Trigonal VNb2 from first principles

VNb2 was derived from VMo2 (P-3m1) by replacing Mo by Nb.

How was it computed?
r2SCAN: meta-GGA DFT (our DFT code), gave the structure
PBEsol: plane-wave DFT (our DFT code), relaxed for itself

Computing times, on virtual CPUs of a shared AMD EPYC server
Method | k-points | One run
r2SCAN (our DFT code) | 9×9×13 | 30 s on 1 CPU
PBEsol (our DFT code) | 9×9×13 | 20 s on 1 CPU
TASK (VASP) | 9×9×13 | not given
LAK (VASP) | 9×9×13 | not given
HSE06 (our DFT code) | 7×7×11 | 34 s on 2 CPUs
RPA@r2SCAN (VASP) | n/a | not given
One run is the wall time to compute the 3-atom cell from scratch, at fixed geometry with those k-points, plus any analysis of its bands, orbitals and charges, which differs between methods. The RPA's time for a cell covers about twenty starts of its program, on the primitive cell and several k-meshes, which count as one run.

The plasma energy is the unscreened one, from the bands' slopes on the Fermi surface, which was sampled on a fine grid of its own, and not on the k-mesh. It is not the plasmon's energy, which is shifted by transitions between bands. Among metals that have been measured, Drude fits to optical data mostly come within 10% of such values for simple and noble metals. They are up to about 40% lower for transition metals and their compounds, and lower still for strongly correlated ones. The mean over directions is a root mean square. The resistivity is only the part that phonons cause in a perfect, ordered crystal, by the Boltzmann equation with harmonic phonons and no thermal expansion. In tests, half of 74 compounds measured 1.1 to 2 times r2SCAN's value, or 1.2 to 2.1 times PBEsol's, in part from their defects. A quarter measured more, carbides often several times as much, and a few about a third less than was computed. With a mean free path under about 3 nm a real metal's resistivity begins to saturate. That is left out, and may be why PBEsol puts titanium's and vanadium's about 25% high. Vanadium's is 60% high in r2SCAN, which makes its coupling too strong. The mean over directions is the inverse of the mean conductivity, and is near a polycrystal's value.

Where are the atoms?
Trigonal, P-3m1 (No. 164), with a = 4.527 Å, c = 2.788 Å
V 1a (0, 0, 0)
Nb 2d (1/3, 2/3, 0.342)

What does the calculation predict?
Property | Method and value
Formation energy (eV/atom) | r2SCAN gives 0.069, PBEsol gives 0.065
Volume per atom (Å³) | r2SCAN gives 16.49, PBEsol gives 16.06
Resistivity from phonons at 300 K (mean over directions), in μΩ cm | r2SCAN gives 38.7, PBEsol gives 31.1
Drude plasma energy (mean over directions), in eV | r2SCAN gives 6.52, PBEsol gives 6.75

It has no band gap in r2SCAN, and the states at the Fermi level are mainly Nb d and V d. It has none in HSE06 either.

What is known of its stability?
At 0 K, r2SCAN finds no imaginary vibration in a supercell of 240 atoms, though the machine-learned potential PET-OMat-S finds almost no stiffness against one strain. In r2SCAN it is unstable against its elements. The RPA's numerical error is about 5 meV per atom in a crystal with a clear gap and 15 in one without, or at times three times that, so it doesn't resolve smaller differences. In RPA@r2SCAN (VASP), at the r2SCAN geometry, this crystal's formation energy from the elements is 0.058 eV/atom.